Monoclinic BaSrHf2O6 from first principles

This crystal was derived from BaTiO3 (P21/m) by replacing Ti by Hf, then replacing 50% of the Ba by Sr in an ordered pattern.

How was it computed?
VASP relaxed the cell in HSE06, with PBE PAW potentials (O, Sr_sv, Ba_sv_GW, Hf_pv), a 520 eV cutoff, Gaussian smearing of 0.02 eV, 25% exact exchange screened at 0.2 1/Å, and energies, forces and stresses corrected to twice the k-points along each axis by r2SCAN's change. A copy was also relaxed with r2SCAN (VASP) and the machine-learned potential MACE-MPA-0.

Computing times, on virtual CPUs of a shared Intel Xeon server
Method | k-points | One run
HSE06 (VASP) | 3×3×3 | 7.6 min on 16 CPUs
r2SCAN (VASP) | 5×4×4 | 4.6 min on 2 CPUs
SCAN (VASP) | 5×4×4 | 5.6 min on 2 CPUs
r2SCANh (VASP) | 3×3×2 | 3.3 min on 12 CPUs
MACE-MPA-0 | n/a | under 1 s on 1 CPU
One run is the wall time to compute the 10-atom cell from scratch, at fixed geometry with those k-points, plus any analysis of its bands, orbitals and charges, which differs between methods. Semilocal runs correct the energies, forces and stresses of HSE06 (VASP) for a coarse k-mesh, and a single run's time leaves them out.

A machine-learned potential finds that this structure, once disturbed, distorts and gains at least 8 meV per atom. The HSE06 k-mesh is coarse, which can put its gap about 0.05 eV off.

Where are the atoms?
The crystal is monoclinic (Pm). Its primitive cell in extended XYZ format, in Å:
10
Lattice="5.8875 0 0.0583 0 5.6832 0 -2.1899 0 6.3063" pbc="T T T"
O 0.065 4.262 3.827
O 3.675 1.421 2.482
O 1.635 5.666 0.281
O 2.039 5.663 6.14
O 2.039 2.862 6.14
O 1.635 2.859 0.281
Hf 0.603 4.262 5.639
Hf 3.073 1.421 0.722
Sr -0.123 4.262 1.42
Ba 3.849 1.421 4.892

What is known of its stability?
At 0 K, PBEsol in the program Quantum ESPRESSO finds it unstable, with imaginary vibration at the zone centre (down to 64i cm⁻¹).

What does the calculation predict?
Band gap (eV): HSE06 gives 4.94, r2SCAN gives 4.01
Formation energy (eV/atom): HSE06 gives −3.349, r2SCAN gives −3.489, MACE-MPA-0 gives −3.383
Volume per atom (Å³): HSE06 gives 21.17, r2SCAN gives 20.65, MACE-MPA-0 gives 21.92
Harmonic-mean electron mass (m_e): r2SCAN gives 0.549

In HSE06 the gap is direct; the valence edge is mainly O p.